Relaxed structures: AgAlS2

The amount of Te in AgAlS2 was varied, by putting it in place of one S atom (4-fold site) in cells of 72, 36 and 16 atoms. In each cell the atoms and the lattice relaxed.

Te substituting for S (4-fold site) in AgAlS2 (P3m1), 2.78% Te, relaxed in HSE06 (our DFT code):
{"group": "R3m", "cell": {"a": 10.609, "c": 41.282}, "sites": [["Ag", "3a", 0, 0, 0.0073], ["Ag", "3a", 0, 0, 0.1655], ["Ag", "3a", 0, 0, 0.3326], ["Ag", "3a", 0, 0, 0.4992], ["Ag", "3a", 0, 0, 0.6664], ["Ag", "3a", 0, 0, 0.8335], ["Ag", "18c", 0.0023, 0.3338, 0.3328], ["Ag", "18c", 0.0079, 0.324, 0.4994], ["Al", "9b", 0.097, 0.5485, 0.5757], ["Al", "9b", 0.1097, 0.5549, 0.7442], ["Al", "9b", 0.1106, 0.2212, 0.7444], ["Al", "9b", 0.1108, 0.2216, 0.2433], ["Al", "9b", 0.111, 0.222, 0.5774], ["Al", "9b", 0.111, 0.5555, 0.0769], ["S", "3a", 0, 0, 0.1068], ["S", "3a", 0, 0, 0.2732], ["S", "3a", 0, 0, 0.44], ["S", "3a", 0, 0, 0.6072], ["S", "3a", 0, 0, 0.7743], ["S", "9b", 0.2192, 0.1096, 0.2089], ["S", "9b", 0.2199, 0.4397, 0.7112], ["S", "9b", 0.2209, 0.1104, 0.5434], ["S", "9b", 0.2214, 0.4427, 0.5432], ["S", "9b", 0.2215, 0.1108, 0.7104], ["S", "9b", 0.222, 0.444, 0.0432], ["S", "18c", 0.0003, 0.3326, 0.4406], ["S", "18c", 0.0006, 0.3375, 0.9401], ["Te", "3a", 0, 0, 0.945]]}

Te substituting for S (4-fold site) in AgAlS2 (P3m1), 2.78% Te, relaxed in PBEsol (our DFT code):
{"group": "R3m", "cell": {"a": 10.539, "c": 40.672}, "sites": [["Ag", "3a", 0, 0, 0.0077], ["Ag", "3a", 0, 0, 0.1657], ["Ag", "3a", 0, 0, 0.333], ["Ag", "3a", 0, 0, 0.4995], ["Ag", "3a", 0, 0, 0.6673], ["Ag", "3a", 0, 0, 0.8344], ["Ag", "18c", 0.0077, 0.3357, 0.3332], ["Ag", "18c", 0.0113, 0.3125, 0.4995], ["Al", "9b", 0.0961, 0.548, 0.5752], ["Al", "9b", 0.1099, 0.2198, 0.2428], ["Al", "9b", 0.11, 0.555, 0.7438], ["Al", "9b", 0.1101, 0.555, 0.245], ["Al", "9b", 0.1106, 0.2211, 0.7449], ["Al", "9b", 0.111, 0.5555, 0.0767], ["S", "3a", 0, 0, 0.1071], ["S", "3a", 0, 0, 0.2739], ["S", "3a", 0, 0, 0.4403], ["S", "3a", 0, 0, 0.6085], ["S", "3a", 0, 0, 0.7755], ["S", "9b", 0.219, 0.4379, 0.71], ["S", "9b", 0.2195, 0.1098, 0.2073], ["S", "9b", 0.2198, 0.1099, 0.5434], ["S", "9b", 0.2207, 0.1103, 0.7098], ["S", "9b", 0.2213, 0.4425, 0.5423], ["S", "9b", 0.2219, 0.4439, 0.042], ["S", "18c", 0.0015, 0.3346, 0.1078], ["S", "18c", 0.0023, 0.3382, 0.9408], ["Te", "3a", 0, 0, 0.945]]}

Te substituting for S (4-fold site) in AgAlS2 (P3m1), 2.78% Te, relaxed in r2SCAN (our DFT code):
{"group": "R3m", "cell": {"a": 10.604, "c": 41.256}, "sites": [["Ag", "3a", 0, 0, 0.1663], ["Ag", "3a", 0, 0, 0.3334], ["Ag", "3a", 0, 0, 0.501], ["Ag", "3a", 0, 0, 0.6674], ["Ag", "3a", 0, 0, 0.8345], ["Ag", "3a", 0, 0, 0.9928], ["Ag", "18c", 0.0014, 0.3386, 0.0006], ["Ag", "18c", 0.0261, 0.3498, 0.1674], ["Al", "9b", 0.215, 0.4299, 0.7579], ["Al", "9b", 0.2206, 0.1103, 0.7569], ["Al", "9b", 0.2212, 0.1106, 0.2554], ["Al", "9b", 0.2216, 0.4433, 0.5892], ["Al", "9b", 0.222, 0.4441, 0.0888], ["Al", "9b", 0.2221, 0.4442, 0.2565], ["S", "3a", 0, 0, 0.2253], ["S", "3a", 0, 0, 0.3923], ["S", "3a", 0, 0, 0.5601], ["S", "3a", 0, 0, 0.7264], ["S", "3a", 0, 0, 0.8929], ["S", "9b", 0.1062, 0.5531, 0.6224], ["S", "9b", 0.1092, 0.5546, 0.7903], ["S", "9b", 0.1099, 0.2197, 0.7914], ["S", "9b", 0.1101, 0.2203, 0.4564], ["S", "9b", 0.1106, 0.5553, 0.2904], ["S", "9b", 0.1107, 0.2214, 0.2897], ["S", "18c", 0.0012, 0.3342, 0.2259], ["S", "18c", 0.0045, 0.3346, 0.3931], ["Te", "3a", 0, 0, 0.055]]}

Te substituting for S (4-fold site) in AgAlS2 (P3m1), 5.56% Te, relaxed in HSE06 (our DFT code):
{"group": "R3m", "cell": {"a": 10.661, "c": 20.745}, "sites": [["Ag", "3a", 0, 0, 0.3339], ["Ag", "3a", 0, 0, 0.668], ["Ag", "3a", 0, 0, 0.9874], ["Ag", "18c", 0.0207, 0.3423, 0.3351], ["Al", "9b", 0.2153, 0.4306, 0.8478], ["Al", "9b", 0.2216, 0.1108, 0.5123], ["Al", "9b", 0.2221, 0.4442, 0.5126], ["S", "3a", 0, 0, 0.4528], ["S", "3a", 0, 0, 0.7865], ["S", "9b", 0.1091, 0.5546, 0.9132], ["S", "9b", 0.1107, 0.5554, 0.5796], ["S", "9b", 0.1108, 0.2215, 0.5798], ["S", "18c", 0.0002, 0.337, 0.1198], ["Te", "3a", 0, 0, 0.1109]]}

Te substituting for S (4-fold site) in AgAlS2 (P3m1), 5.56% Te, relaxed in PBEsol (our DFT code):
{"group": "R3m", "cell": {"a": 10.593, "c": 20.46}, "sites": [["Ag", "3a", 0, 0, 0.33], ["Ag", "3a", 0, 0, 0.6673], ["Ag", "3a", 0, 0, 0.9888], ["Ag", "18c", 0.0395, 0.3677, 0.3355], ["Al", "9b", 0.2151, 0.4302, 0.8507], ["Al", "9b", 0.2202, 0.1101, 0.847], ["Al", "9b", 0.2218, 0.4436, 0.175], ["S", "3a", 0, 0, 0.448], ["S", "3a", 0, 0, 0.7857], ["S", "9b", 0.1057, 0.5529, 0.9162], ["S", "9b", 0.1095, 0.219, 0.5778], ["S", "9b", 0.1109, 0.2217, 0.9164], ["S", "18c", 0.0045, 0.3363, 0.4518], ["Te", "3a", 0, 0, 0.1128]]}

Te substituting for S (4-fold site) in AgAlS2 (P3m1), 5.56% Te, relaxed in r2SCAN (our DFT code):
{"group": "R3m", "cell": {"a": 10.658, "c": 20.74}, "sites": [["Ag", "3a", 0, 0, 0.3331], ["Ag", "3a", 0, 0, 0.6685], ["Ag", "3a", 0, 0, 0.9876], ["Ag", "18c", 0.0295, 0.3487, 0.3356], ["Al", "9b", 0.2151, 0.4301, 0.8481], ["Al", "9b", 0.2218, 0.1109, 0.5111], ["Al", "9b", 0.2219, 0.1109, 0.8465], ["S", "3a", 0, 0, 0.4514], ["S", "3a", 0, 0, 0.7865], ["S", "9b", 0.1088, 0.5544, 0.9133], ["S", "9b", 0.1104, 0.2208, 0.5795], ["S", "9b", 0.1104, 0.5552, 0.5805], ["S", "18c", 0.0041, 0.3339, 0.4528], ["Te", "3a", 0, 0, 0.1107]]}

Te substituting for S (4-fold site) in AgAlS2 (P3m1), 12.5% Te, relaxed in HSE06 (our DFT code):
{"group": "P3m1", "cell": {"a": 7.195, "c": 6.955}, "sites": [["Ag", "1a", 0, 0, 0.9585], ["Ag", "3d", 0.5195, 0.0389, 0.0094], ["Al", "1c", "2/3", "1/3", 0.5339], ["Al", "3d", 0.1757, 0.3513, 0.5458], ["S", "1b", "1/3", "2/3", 0.7468], ["S", "3d", 0.0013, 0.5007, 0.3627], ["S", "3d", 0.3411, 0.1706, 0.7379], ["Te", "1a", 0, 0, 0.3334]]}

Te substituting for S (4-fold site) in AgAlS2 (P3m1), 12.5% Te, relaxed in PBEsol (our DFT code):
{"group": "P3m1", "cell": {"a": 7.156, "c": 6.841}, "sites": [["Ag", "1a", 0, 0, 0.0458], ["Ag", "3d", 0.526, 0.052, 0.992], ["Al", "1c", "2/3", "1/3", 0.4704], ["Al", "3d", 0.1762, 0.3523, 0.452], ["S", "1b", "1/3", "2/3", 0.2437], ["S", "3d", 0.0025, 0.5012, 0.642], ["S", "3d", 0.342, 0.171, 0.258], ["Te", "1a", 0, 0, 0.6681]]}

Te substituting for S (4-fold site) in AgAlS2 (P3m1), 12.5% Te, relaxed in r2SCAN (our DFT code):
{"group": "P3m1", "cell": {"a": 7.197, "c": 6.951}, "sites": [["Ag", "1a", 0, 0, 0.0415], ["Ag", "3d", 0.5242, 0.0485, 0.9896], ["Al", "1c", "2/3", "1/3", 0.4674], ["Al", "3d", 0.176, 0.352, 0.4541], ["S", "1b", "1/3", "2/3", 0.2516], ["S", "3d", 0.0015, 0.5007, 0.6386], ["S", "3d", 0.3409, 0.1704, 0.2616], ["Te", "1a", 0, 0, 0.6678]]}

Te substituting for S (4-fold site) in AgAlS2 (P3m1), 12.5% Te, relaxed in LDA (GPAW):
{"group": "P3m1", "cell": {"a": 7.096, "c": 6.757}, "sites": [["Ag", "1a", 0, 0, 0.0454], ["Ag", "3d", 0.5266, 0.0533, 0.9928], ["Al", "1c", "2/3", "1/3", 0.472], ["Al", "3d", 0.1762, 0.3524, 0.4517], ["S", "1b", "1/3", "2/3", 0.24], ["S", "3d", 0.0031, 0.5015, 0.6434], ["S", "3d", 0.3422, 0.1711, 0.2566], ["Te", "1a", 0, 0, 0.669]]}
